Crystal record: CsRbTl2Bi4O8 (C2)

This crystal was modelled from RbKBi2O4 (C2; itself made from KBiO2 by substitution) by replacing K by Tl, then replacing 50% of the Rb by Cs in an ordered pattern. Relaxed with PBE (VASP) in place of PBE (Quantum ESPRESSO), this cell has proportions that differ by 2%, so its geometry is uncertain.

Method
We optimised the atoms and lattice with plane-wave PBE in Quantum ESPRESSO, keeping the symmetry. We then ran the hybrid HSE06@PBE (GPAW) on the result.

Computing times, on virtual CPUs of a shared server
Method | k-points | One run
PBE (Quantum ESPRESSO) | 4×4×4 | 4.3 min on 16 CPUs
r2SCAN (VASP) | 4×4×4 | not given
HSE06@PBE (GPAW) | 2×2×2 | not given
One run is the wall time to compute the 16-atom cell from scratch, at fixed geometry with those k-points, plus any analysis of its bands, orbitals and charges, which differs between methods.

The HSE06@PBE k-mesh misses a band edge, which was reached by a step of 0.11 eV along the PBE bands. Spin-orbit coupling is left out of the properties listed below, though the crystal holds Bi and Tl.

Properties
Property | Method and value
Band gap (eV) | PBE gives 2.18, HSE06@PBE gives 3.20
Formation energy (eV/atom) | PBE gives −1.084
Volume per atom (Å³) | PBE gives 24.71

In PBE the gap is indirect; the valence edge is mainly O p and Tl s. Local-orbital LDA in the program CP2K disagrees on the volume per atom, giving 20.73 Å³.

Stability
At 0 K, the machine-learned potential MACE-MPA-0 finds no imaginary vibration at the zone centre.

Structure
The crystal is monoclinic (C2). Its primitive cell in fractional coordinates:
a, b, c = 7.101, 7.101, 7.899 Å; α, β, γ = 93.49°, 93.49°, 94.53°
O 0.7057 0.7612 0.5291
O 0.2039 0.2693 0.0254
O 0.7307 0.7961 0.9746
O 0.2388 0.2943 0.4709
O 0.0301 0.9383 0.7879
O 0.526 0.4501 0.2816
O 0.5499 0.474 0.7184
O 0.0617 0.9699 0.2121
Tl 0.8687 0.6302 0.2492
Tl 0.3698 0.1313 0.7508
Cs 0.8461 0.1539 0.5
Rb 0.3557 0.6443 0
Bi 0.3404 0.1657 0.2457
Bi 0.8343 0.6596 0.7543
Bi 0.4175 0.5825 0.5
Bi 0.9206 0.0794 0